Relaxed structures: Zn3S2Se

In Zn3S2Se, every Zn atom was replaced by Cd or Hg. Each began in the structure of Zn3S2Se, and the atoms and the lattice relaxed within its symmetry.

Zn3S2Se (P3m1), relaxed in r2SCAN (VASP):
{"group": "P3m1", "cell": {"a": 3.872, "c": 19.016}, "sites": [["S", "1a", 0, 0, 0.13], ["S", "1b", "1/3", "2/3", 0.292], ["S", "1c", "2/3", "1/3", 0.4539], ["S", "1c", "2/3", "1/3", 0.7919], ["Se", "1a", 0, 0, 0.622], ["Se", "1b", "1/3", "2/3", 0.9596], ["Zn", "1a", 0, 0, 0.0074], ["Zn", "1a", 0, 0, 0.493], ["Zn", "1b", "1/3", "2/3", 0.1691], ["Zn", "1b", "1/3", "2/3", 0.8307], ["Zn", "1c", "2/3", "1/3", 0.331], ["Zn", "1c", "2/3", "1/3", 0.6696]]}

Cd3S2Se (P3m1), relaxed in r2SCAN (VASP):
{"group": "P3m1", "cell": {"a": 4.219, "c": 20.685}, "sites": [["Cd", "1a", 0, 0, 0.007], ["Cd", "1a", 0, 0, 0.4932], ["Cd", "1b", "1/3", "2/3", 0.1687], ["Cd", "1b", "1/3", "2/3", 0.831], ["Cd", "1c", "2/3", "1/3", 0.3309], ["Cd", "1c", "2/3", "1/3", 0.6691], ["S", "1a", 0, 0, 0.1301], ["S", "1b", "1/3", "2/3", 0.2921], ["S", "1c", "2/3", "1/3", 0.4543], ["S", "1c", "2/3", "1/3", 0.7922], ["Se", "1a", 0, 0, 0.6217], ["Se", "1b", "1/3", "2/3", 0.9595]]}
